Relaxed structures: Ca2PtAs2

Films of Ca2PtAs2 were cut with (001) or (110) faces. Each has the bulk's composition, and bare surfaces. Indices refer to the conventional cell of the ordered crystal (C2/m). The in-plane lattice was held at the bulk's, and all atoms relaxed.

Ca2PtAs2 (C2/m), relaxed in PBEsol:
{"group": "C2/m", "cell": {"a": 10.556, "b": 4.327, "c": 10.733, "beta": 116.45}, "sites": [["As", "4i", 0.0268, 0, 0.8986], ["As", "4i", 0.1265, 0.5, 0.6144], ["Ca", "4i", 0.0924, 0, 0.4016], ["Ca", "4i", 0.206, 0.5, 0.1417], ["Pt", "4i", 0.0642, 0.5, 0.814]]}

The (001) surface of Ca2PtAs2 (C2/m), 9.6 Å film, relaxed in r2SCAN:
10
Lattice="4.3636 0 0 -2.1818 5.3119 0 0 0 20.6538" pbc="T T F"
As 0 0.764 6.373
Ca 0 3.823 6.847
Pt 2.182 1.566 7.325
Ca 0 0.926 9.316
As 2.182 3.165 9.259
Ca 0 3.886 11.338
As 2.182 1.648 11.395
Pt 2.182 3.247 13.329
Ca 0 0.99 13.807
As 0 4.049 14.281

The (001) surface of Ca2PtAs2 (C2/m), 9.6 Å film, relaxed in PBEsol:
10
Lattice="4.3268 0 0 -2.1634 5.2775 0 0 0 20.6538" pbc="T T F"
As 0 0.693 6.429
Ca 0 3.756 6.924
Pt 2.163 1.515 7.347
As 2.163 3.146 9.248
Ca 0 0.912 9.35
Ca 0 3.869 11.304
As 2.163 1.636 11.405
Pt 2.163 3.267 13.306
Ca 0 1.025 13.73
As 0 4.088 14.225

The (110) surface of Ca2PtAs2 (C2/m), 7.9 Å film, relaxed in r2SCAN:
20
Lattice="5.7425 -0.0201 0 -1.3226 9.8799 0 0 0 20.3622" pbc="T T F"
As 2.06 4.501 6.78
Pt 0.736 2.5 6.915
Ca -0.734 9.386 7.26
Ca 4.847 4.614 7.634
As 2.113 9.536 8.016
As 4.781 1.706 8.375
Ca 1.926 6.694 8.622
Ca 1.854 2.497 9.445
As -0.913 7.047 9.583
Pt 0.572 9.114 9.927
Pt 4.625 2.992 10.435
As 0.367 5.079 10.779
Ca 3.343 9.609 10.917
Ca 3.271 5.412 11.741
As 1.739 0.52 11.987
As 3.084 2.57 12.346
Ca 0.349 7.492 12.728
Ca 0.188 2.74 13.103
Pt -1.282 9.626 13.447
As 3.136 7.605 13.582

The (110) surface of Ca2PtAs2 (C2/m), 7.9 Å film, relaxed in PBEsol:
20
Lattice="5.7037 -0.0003 0 -1.28 9.7799 0 0 0 20.3622" pbc="T T F"
As 2.104 4.424 6.841
Pt 0.761 2.447 6.927
Ca -0.71 9.254 7.287
Ca 4.872 4.592 7.683
As 2.12 9.442 8.024
As 4.74 1.705 8.369
Ca 1.942 6.631 8.647
Ca 1.85 2.465 9.453
As -0.894 6.996 9.589
Pt 0.587 9.031 9.93
Pt 4.616 2.976 10.432
As 0.393 5.011 10.774
Ca 3.353 9.542 10.909
Ca 3.261 5.375 11.715
As 1.743 0.521 11.993
As 3.083 2.565 12.338
Ca 0.331 7.415 12.679
Ca 0.209 2.753 13.075
Pt 4.442 9.559 13.435
As 3.099 7.583 13.521
